Relaxed structures: Na3As

In Na3As, every As atom was replaced by P or Bi. Each began in the structure of Na3As, and the atoms and the lattice relaxed within its symmetry.

Na3P (P63/mmc), held on the lattice of Na3As, relaxed in PBEsol (GPAW):
{"group": "P6_3/mmc", "cell": {"a": 5.043, "c": 8.981}, "sites": [["Na", "2b", 0, 0, 0.25], ["Na", "4f", "1/3", "2/3", 0.5786], ["P", "2c", "1/3", "2/3", 0.25]]}
